Relaxed structures: GdNbO4

In GdNbO4, one Nb atom in 4 was replaced by Zr, Sn or Ta. All runs used one cell of 24 atoms, in which the atoms and the lattice relaxed.

Zr substituting for Nb in GdNbO4 (C2/c), 1 in 4, spin-polarized, relaxed in PBEsol:
24
Lattice="0.1713 -5.4926 3.8487 0.1713 5.4926 3.8487 -7.0917 0 -0.0018" pbc="T T T"
O -2.536 -0.335 0.775
Zr -4.39 1.135 0.961
O -6.243 -0.335 1.147
O -4.666 -2.368 2.579
O -1.146 3.208 2.576
O -4.225 0.255 2.793
Gd -2.516 -1.424 2.893
Nb -6.031 -1.137 2.883
Gd -6.092 4.068 2.878
O -0.868 0.366 3.053
O -0.37 -2.285 3.197
O -3.942 3.125 3.192
O -2.714 -3.108 4.443
O -6.351 2.306 4.464
O -5.948 -0.329 4.642
Gd -0.672 -4.022 4.811
Nb -0.672 1.143 4.811
Gd -4.218 1.384 4.81
O -2.489 -0.329 4.978
O -5.722 -3.108 5.176
O -2.085 2.306 5.155
O -0.476 0.366 6.568
Nb -2.406 -1.137 6.736
O -4.211 0.255 6.827

Sn substituting for Nb in GdNbO4 (C2/c), 1 in 4, spin-polarized, relaxed in PBEsol:
24
Lattice="0.1666 -5.499 3.8354 0.1666 5.499 3.8354 -7.1218 0 0.0084" pbc="T T T"
O -2.511 -0.353 0.759
Sn -4.409 1.134 0.964
O -6.308 -0.353 1.169
O -4.685 -2.334 2.562
O -1.124 3.196 2.572
O -4.236 0.299 2.77
Gd -2.545 -1.425 2.882
Nb -6.091 -1.165 2.896
Gd -6.107 4.074 2.882
O -0.884 0.354 3.065
O -0.407 -2.303 3.184
O -3.967 3.165 3.201
O -2.731 -3.112 4.461
O -6.378 2.308 4.464
O -5.938 -0.341 4.63
Gd -0.682 -4.05 4.795
Nb -0.682 1.162 4.795
Gd -4.243 1.4 4.8
O -2.548 -0.341 4.969
O -5.755 -3.112 5.138
O -2.107 2.308 5.135
O -0.479 0.354 6.526
Nb -2.395 -1.165 6.703
O -4.25 0.299 6.829

Ta substituting for Nb in GdNbO4 (C2/c), 1 in 4, spin-polarized, relaxed in PBEsol:
24
Lattice="0.1856 -5.5118 3.8467 0.1856 5.5118 3.8467 -7.0334 0 -0.0308" pbc="T T T"
O -2.523 -0.337 0.779
Ta -4.349 1.112 0.942
O -6.176 -0.337 1.105
O -4.621 -2.305 2.513
O -1.102 3.204 2.536
O -4.154 0.348 2.709
Gd -2.502 -1.438 2.881
Nb -6.015 -1.136 2.863
Gd -6.011 4.074 2.85
O -0.833 0.345 3.049
O -0.378 -2.308 3.227
O -3.892 3.207 3.218
O -6.287 2.308 4.434
O -2.771 -3.201 4.452
O -5.83 -0.347 4.611
Gd -0.647 -4.073 4.805
Nb -0.647 1.133 4.805
Gd -4.164 1.432 4.789
O -2.498 -0.347 4.967
O -5.557 -3.201 5.126
O -2.04 2.308 5.144
O -0.461 0.345 6.56
Nb -2.313 -1.136 6.715
O -4.174 0.348 6.87
